Relaxed structures: Zr3Zn

In Zr3Zn, every Zn atom was replaced by Mg, Cu or In. Each began in the structure of Zr3Zn, and the atoms and the lattice relaxed within its symmetry.

Zr3Zn (Pmmm), relaxed in optB86b-vdW (VASP):
{"group": "Pmmm", "cell": {"a": 3.141, "b": 3.864, "c": 6.66}, "sites": [["Zn", "1c", 0, 0, 0.5], ["Zr", "1a", 0, 0, 0], ["Zr", "2t", 0.5, 0.5, 0.2667]]}

Zr3Zn (Pmmm), relaxed in r2SCAN (our DFT code):
{"group": "Pmmm", "cell": {"a": 3.163, "b": 3.865, "c": 6.731}, "sites": [["Zn", "1c", 0, 0, 0.5], ["Zr", "1a", 0, 0, 0], ["Zr", "2t", 0.5, 0.5, 0.2681]]}

Zr3Zn (Pmmm), relaxed in r2SCAN-L (VASP):
{"group": "Pmmm", "cell": {"a": 3.173, "b": 3.858, "c": 6.767}, "sites": [["Zn", "1c", 0, 0, 0.5], ["Zr", "1a", 0, 0, 0], ["Zr", "2t", 0.5, 0.5, 0.2684]]}

Zr3Zn (Pmmm), relaxed in HSE06 (our DFT code):
{"group": "Pmmm", "cell": {"a": 3.162, "b": 3.96, "c": 6.631}, "sites": [["Zn", "1c", 0, 0, 0.5], ["Zr", "1a", 0, 0, 0], ["Zr", "2t", 0.5, 0.5, 0.2634]]}

Zr3Zn (Pmmm), relaxed in HISS (our DFT code):
{"group": "Pmmm", "cell": {"a": 3.226, "b": 3.89, "c": 6.69}, "sites": [["Zn", "1c", 0, 0, 0.5], ["Zr", "1a", 0, 0, 0], ["Zr", "2t", 0.5, 0.5, 0.2608]]}

Zr3Zn (Pmmm), relaxed in WC (SIESTA):
{"group": "Pmmm", "cell": {"a": 3.133, "b": 3.847, "c": 6.615}, "sites": [["Zn", "1c", 0, 0, 0.5], ["Zr", "1a", 0, 0, 0], ["Zr", "2t", 0.5, 0.5, 0.2674]]}

Zr3Mg (Pmmm), relaxed in optB86b-vdW (VASP):
{"group": "Pmmm", "cell": {"a": 3.178, "b": 4.231, "c": 6.597}, "sites": [["Mg", "1c", 0, 0, 0.5], ["Zr", "1a", 0, 0, 0], ["Zr", "2t", 0.5, 0.5, 0.2456]]}

Zr3Mg (Pmmm), relaxed in r2SCAN (our DFT code):
{"group": "Pmmm", "cell": {"a": 3.208, "b": 4.309, "c": 6.611}, "sites": [["Mg", "1c", 0, 0, 0.5], ["Zr", "1a", 0, 0, 0], ["Zr", "2t", 0.5, 0.5, 0.2426]]}

Zr3Mg (Pmmm), relaxed in r2SCAN-L (VASP):
{"group": "Pmmm", "cell": {"a": 3.203, "b": 4.301, "c": 6.586}, "sites": [["Mg", "1c", 0, 0, 0.5], ["Zr", "1a", 0, 0, 0], ["Zr", "2t", 0.5, 0.5, 0.2454]]}

Zr3Mg (Pmmm), relaxed in HSE06 (our DFT code):
{"group": "Pmmm", "cell": {"a": 3.198, "b": 4.407, "c": 6.535}, "sites": [["Mg", "1c", 0, 0, 0.5], ["Zr", "1a", 0, 0, 0], ["Zr", "2t", 0.5, 0.5, 0.2378]]}

Zr3Mg (Pmmm), relaxed in HISS (our DFT code):
{"group": "Pmmm", "cell": {"a": 3.216, "b": 4.458, "c": 6.52}, "sites": [["Mg", "1c", 0, 0, 0.5], ["Zr", "1a", 0, 0, 0], ["Zr", "2t", 0.5, 0.5, 0.2361]]}

Zr3Cu (P4/mmm), relaxed in PBEsol (our DFT code):
{"group": "P4/mmm", "cell": {"a": 3.157, "c": 7.834}, "sites": [["Cu", "1b", 0, 0, 0.5], ["Zr", "1a", 0, 0, 0], ["Zr", "2h", 0.5, 0.5, 0.2799]]}

Zr3Cu (started in P4/mmm), relaxed in optB86b-vdW (VASP):
{"group": "Pmmm", "cell": {"a": 3.175, "b": 3.178, "c": 7.883}, "sites": [["Cu", "1c", 0, 0, 0.5], ["Zr", "1a", 0, 0, 0], ["Zr", "2t", 0.5, 0.5, 0.2791]]}

Zr3Cu (started in P4/mmm), relaxed in r2SCAN (our DFT code):
{"group": "Pmmm", "cell": {"a": 3.193, "b": 3.199, "c": 7.931}, "sites": [["Cu", "1c", 0, 0, 0.5], ["Zr", "1a", 0, 0, 0], ["Zr", "2t", 0.5, 0.5, 0.2811]]}

Zr3Cu (started in P4/mmm), relaxed in r2SCAN-L (VASP):
{"group": "Pmmm", "cell": {"a": 3.199, "b": 3.204, "c": 7.936}, "sites": [["Cu", "1c", 0, 0, 0.5], ["Zr", "1a", 0, 0, 0], ["Zr", "2t", 0.5, 0.5, 0.2802]]}

Zr3Cu (started in P4/mmm), relaxed in HSE06 (our DFT code):
{"group": "Pmmm", "cell": {"a": 3.182, "b": 3.187, "c": 8.045}, "sites": [["Cu", "1c", 0, 0, 0.5], ["Zr", "1a", 0, 0, 0], ["Zr", "2t", 0.5, 0.5, 0.2783]]}

Zr3Cu (started in P4/mmm), relaxed in HISS (our DFT code):
{"group": "Pmmm", "cell": {"a": 3.193, "b": 3.201, "c": 8.043}, "sites": [["Cu", "1c", 0, 0, 0.5], ["Zr", "1a", 0, 0, 0], ["Zr", "2t", 0.5, 0.5, 0.2789]]}

Zr3In (Pmmm), relaxed in optB86b-vdW (VASP):
{"group": "Pmmm", "cell": {"a": 3.258, "b": 4.089, "c": 6.644}, "sites": [["In", "1c", 0, 0, 0.5], ["Zr", "1a", 0, 0, 0], ["Zr", "2t", 0.5, 0.5, 0.2523]]}

Zr3In (Pmmm), relaxed in r2SCAN (our DFT code):
{"group": "Pmmm", "cell": {"a": 3.291, "b": 4.119, "c": 6.678}, "sites": [["In", "1c", 0, 0, 0.5], ["Zr", "1a", 0, 0, 0], ["Zr", "2t", 0.5, 0.5, 0.2523]]}

Zr3In (Pmmm), relaxed in r2SCAN-L (VASP):
{"group": "Pmmm", "cell": {"a": 3.291, "b": 4.139, "c": 6.667}, "sites": [["In", "1c", 0, 0, 0.5], ["Zr", "1a", 0, 0, 0], ["Zr", "2t", 0.5, 0.5, 0.2522]]}

Zr3In (Pmmm), relaxed in HSE06 (our DFT code):
{"group": "Pmmm", "cell": {"a": 3.282, "b": 4.189, "c": 6.575}, "sites": [["In", "1c", 0, 0, 0.5], ["Zr", "1a", 0, 0, 0], ["Zr", "2t", 0.5, 0.5, 0.2496]]}

Zr3In (Pmmm), relaxed in HISS (our DFT code):
{"group": "Pmmm", "cell": {"a": 3.301, "b": 4.208, "c": 6.544}, "sites": [["In", "1c", 0, 0, 0.5], ["Zr", "1a", 0, 0, 0], ["Zr", "2t", 0.5, 0.5, 0.2492]]}

Zr3In (Pmmm), relaxed in WC (SIESTA):
{"group": "Pmmm", "cell": {"a": 3.252, "b": 4.072, "c": 6.637}, "sites": [["In", "1c", 0, 0, 0.5], ["Zr", "1a", 0, 0, 0], ["Zr", "2t", 0.5, 0.5, 0.2519]]}

Zr3Mg (Pmmm), held on the lattice of Zr3Zn, relaxed in PBEsol (our DFT code):
{"group": "Pmmm", "cell": {"a": 3.122, "b": 3.838, "c": 6.614}, "sites": [["Mg", "1c", 0, 0, 0.5], ["Zr", "1a", 0, 0, 0], ["Zr", "2t", 0.5, 0.5, 0.2496]]}

Zr3Mg (Pmmm), held on the lattice of Zr3Zn, relaxed in optB86b-vdW (VASP):
{"group": "Pmmm", "cell": {"a": 3.141, "b": 3.864, "c": 6.66}, "sites": [["Mg", "1c", 0, 0, 0.5], ["Zr", "1a", 0, 0, 0], ["Zr", "2t", 0.5, 0.5, 0.2503]]}

Zr3Mg (Pmmm), held on the lattice of Zr3Zn, relaxed in r2SCAN (our DFT code):
{"group": "Pmmm", "cell": {"a": 3.163, "b": 3.864, "c": 6.733}, "sites": [["Mg", "1c", 0, 0, 0.5], ["Zr", "1a", 0, 0, 0], ["Zr", "2t", 0.5, 0.5, 0.2492]]}

Zr3Mg (Pmmm), held on the lattice of Zr3Zn, relaxed in r2SCAN-L (VASP):
{"group": "Pmmm", "cell": {"a": 3.173, "b": 3.858, "c": 6.767}, "sites": [["Mg", "1c", 0, 0, 0.5], ["Zr", "1a", 0, 0, 0], ["Zr", "2t", 0.5, 0.5, 0.2512]]}

Zr3Mg (Pmmm), held on the lattice of Zr3Zn, relaxed in HSE06 (our DFT code):
{"group": "Pmmm", "cell": {"a": 3.162, "b": 3.959, "c": 6.631}, "sites": [["Mg", "1c", 0, 0, 0.5], ["Zr", "1a", 0, 0, 0], ["Zr", "2t", 0.5, 0.5, 0.2462]]}

Zr3Mg (Pmmm), held on the lattice of Zr3Zn, relaxed in HISS (our DFT code):
{"group": "Pmmm", "cell": {"a": 3.226, "b": 3.888, "c": 6.692}, "sites": [["Mg", "1c", 0, 0, 0.5], ["Zr", "1a", 0, 0, 0], ["Zr", "2t", 0.5, 0.5, 0.2466]]}
